Relaxed structures: V7Rh

Films of V7Rh with (100) faces were cut to different thicknesses. Each has the bulk's composition, and bare surfaces. Indices refer to the conventional cell of the ordered crystal (I4/mmm). On the cubic axes of the simpler crystal in which V and Rh aren't told apart, (100) is of the type {110}. The in-plane lattice was held at the bulk's, and all atoms relaxed.

The (100) surface of V7Rh (I4/mmm), 4.2 Å film, relaxed in r2SCAN:
16
Lattice="4.2043 0 0 0 11.9202 0 0 0 15.0887" pbc="T T F"
V 0 4.405 6.517
V 2.102 5.96 6.488
V 0 7.516 6.517
V 0 1.459 6.609
V 2.102 3.021 6.641
V 2.102 8.9 6.641
V 0 10.461 6.609
Rh 2.102 0 6.685
V 0 2.94 8.448
Rh 0 5.96 8.404
V 0 8.981 8.448
V 2.102 4.501 8.479
V 2.102 7.419 8.479
V 0 0 8.601
V 2.102 1.555 8.571
V 2.102 10.365 8.571

The (100) surface of V7Rh (I4/mmm), 4.2 Å film, relaxed in PBEsol:
16
Lattice="4.1762 0 0 0 11.8312 0 0 0 15.0887" pbc="T T F"
V 0 4.367 6.547
V 2.088 5.916 6.531
V 0 7.465 6.547
Rh 2.088 0 6.648
V 0 1.45 6.617
V 2.088 2.97 6.625
V 2.088 8.861 6.625
V 0 10.381 6.617
Rh 0 5.916 8.441
V 2.088 1.549 8.542
V 0 2.945 8.463
V 2.088 4.466 8.472
V 2.088 7.365 8.472
V 0 8.886 8.463
V 2.088 10.282 8.542
V 0 0 8.558

The (100) surface of V7Rh (I4/mmm), 6.3 Å film, relaxed in r2SCAN:
24
Lattice="4.2043 0 0 0 11.9202 0 0 0 17.1775" pbc="T T F"
V 0 4.444 6.494
V 2.102 5.96 6.514
V 0 7.476 6.494
Rh 2.102 0 6.627
V 0 1.489 6.554
V 2.102 3.05 6.563
V 2.102 8.87 6.563
V 0 10.431 6.554
V 0 0 8.589
V 2.102 1.561 8.589
V 0 2.954 8.589
V 2.102 4.457 8.589
Rh 0 5.96 8.589
V 2.102 7.463 8.589
V 0 8.966 8.589
V 2.102 10.359 8.589
Rh 2.102 0 10.55
V 0 1.489 10.624
V 2.102 3.05 10.614
V 2.102 8.87 10.614
V 0 10.431 10.624
V 0 4.444 10.683
V 2.102 5.96 10.663
V 0 7.476 10.683

The (100) surface of V7Rh (I4/mmm), 6.3 Å film, relaxed in PBEsol:
24
Lattice="4.1762 0 0 0 11.8312 0 0 0 17.1775" pbc="T T F"
V 0 4.405 6.511
V 2.088 5.916 6.534
V 0 7.426 6.511
Rh 2.088 0 6.629
V 0 1.484 6.568
V 2.088 3.024 6.563
V 2.088 8.808 6.563
V 0 10.348 6.568
V 0 0 8.589
V 2.088 1.544 8.589
V 0 2.938 8.589
V 2.088 4.42 8.589
Rh 0 5.916 8.589
V 2.088 7.411 8.589
V 0 8.893 8.589
V 2.088 10.287 8.589
Rh 2.088 0 10.548
V 0 1.484 10.61
V 2.088 3.024 10.615
V 2.088 5.916 10.643
V 2.088 8.808 10.615
V 0 10.348 10.61
V 0 4.405 10.667
V 0 7.426 10.667

The (100) surface of V7Rh (I4/mmm), 8.4 Å film, relaxed in r2SCAN:
32
Lattice="4.2043 0 0 0 11.9202 0 0 0 19.2662" pbc="T T F"
V 0 4.447 6.502
V 2.102 5.96 6.484
V 0 7.474 6.502
Rh 2.102 0 6.61
V 0 1.49 6.575
V 2.102 3.047 6.599
V 2.102 8.873 6.599
V 0 10.431 6.575
V 0 0 8.59
V 2.102 1.539 8.568
V 0 2.952 8.58
V 2.102 4.459 8.57
Rh 0 5.96 8.563
V 2.102 7.461 8.57
V 0 8.969 8.58
V 2.102 10.382 8.568
Rh 2.102 0 10.703
V 0 1.501 10.696
V 2.102 3.008 10.687
V 0 4.422 10.698
V 2.102 5.96 10.676
V 0 7.499 10.698
V 2.102 8.912 10.687
V 0 10.419 10.696
V 0 2.913 12.667
V 2.102 4.47 12.691
Rh 0 5.96 12.656
V 2.102 7.45 12.691
V 0 9.008 12.667
V 0 0 12.782
V 2.102 1.513 12.765
V 2.102 10.407 12.765

The (100) surface of V7Rh (I4/mmm), 8.4 Å film, relaxed in PBEsol:
32
Lattice="4.1762 0 0 0 11.8312 0 0 0 19.2662" pbc="T T F"
V 0 4.413 6.532
V 2.088 5.916 6.522
V 0 7.418 6.532
Rh 2.088 0 6.618
V 0 1.482 6.59
V 2.088 3.019 6.609
V 2.088 8.812 6.609
V 0 10.349 6.59
V 0 0 8.586
V 2.088 1.528 8.57
V 0 2.933 8.587
V 2.088 4.42 8.583
Rh 0 5.916 8.58
V 2.088 7.411 8.583
V 0 8.898 8.587
V 2.088 10.304 8.57
Rh 2.088 0 10.686
V 0 1.495 10.684
V 2.088 2.982 10.68
V 0 4.388 10.696
V 2.088 5.916 10.68
V 0 7.443 10.696
V 2.088 8.849 10.68
V 0 10.336 10.684
Rh 0 5.916 12.648
V 0 0 12.744
V 2.088 1.502 12.734
V 0 2.896 12.657
V 2.088 4.434 12.676
V 2.088 7.398 12.676
V 0 8.935 12.657
V 2.088 10.329 12.734

The (100) surface of V7Rh (I4/mmm), 10.4 Å film, relaxed in r2SCAN:
40
Lattice="4.2043 0 0 0 11.9202 0 0 0 21.3549" pbc="T T F"
V 0 4.443 6.497
V 2.102 5.96 6.479
V 0 7.477 6.497
Rh 2.102 0 6.598
V 0 1.489 6.561
V 2.102 3.056 6.596
V 2.102 8.864 6.596
V 0 10.431 6.561
V 0 0 8.569
V 2.102 1.532 8.564
V 0 2.944 8.577
V 2.102 4.458 8.578
Rh 0 5.96 8.551
V 2.102 7.463 8.578
V 0 8.976 8.577
V 2.102 10.388 8.564
Rh 2.102 0 10.677
V 0 1.516 10.677
V 2.102 3.029 10.677
V 0 4.437 10.677
V 2.102 5.96 10.677
V 0 7.483 10.677
V 2.102 8.891 10.677
V 0 10.405 10.677
V 0 0 12.786
V 2.102 1.532 12.791
V 0 2.944 12.777
V 2.102 4.458 12.777
Rh 0 5.96 12.803
V 2.102 7.463 12.777
V 0 8.976 12.777
V 2.102 10.388 12.791
Rh 2.102 0 14.757
V 0 1.489 14.794
V 2.102 3.056 14.759
V 2.102 8.864 14.759
V 0 10.431 14.794
V 0 4.443 14.858
V 2.102 5.96 14.876
V 0 7.477 14.858

The (100) surface of V7Rh (I4/mmm), 10.4 Å film, relaxed in PBEsol:
40
Lattice="4.1762 0 0 0 11.8312 0 0 0 21.3549" pbc="T T F"
V 0 4.411 6.527
V 2.088 5.916 6.52
V 0 7.42 6.527
Rh 2.088 0 6.618
V 0 1.484 6.589
V 2.088 3.028 6.615
V 2.088 8.803 6.615
V 0 10.347 6.589
V 0 0 8.581
V 2.088 1.521 8.578
V 0 2.927 8.59
V 2.088 4.42 8.594
Rh 0 5.916 8.571
V 2.088 7.411 8.594
V 0 8.904 8.59
V 2.088 10.311 8.578
Rh 2.088 0 10.677
V 0 1.508 10.677
V 2.088 3.004 10.677
V 0 4.401 10.677
V 2.088 5.916 10.677
V 0 7.43 10.677
V 2.088 8.827 10.677
V 0 10.323 10.677
V 0 0 12.774
V 2.088 1.521 12.777
V 0 2.927 12.765
V 2.088 4.42 12.761
Rh 0 5.916 12.784
V 2.088 7.411 12.761
V 0 8.904 12.765
V 2.088 10.311 12.777
Rh 2.088 0 14.737
V 2.088 3.028 14.74
V 2.088 8.803 14.74
V 0 1.484 14.766
V 0 4.411 14.828
V 2.088 5.916 14.834
V 0 7.42 14.828
V 0 10.347 14.766
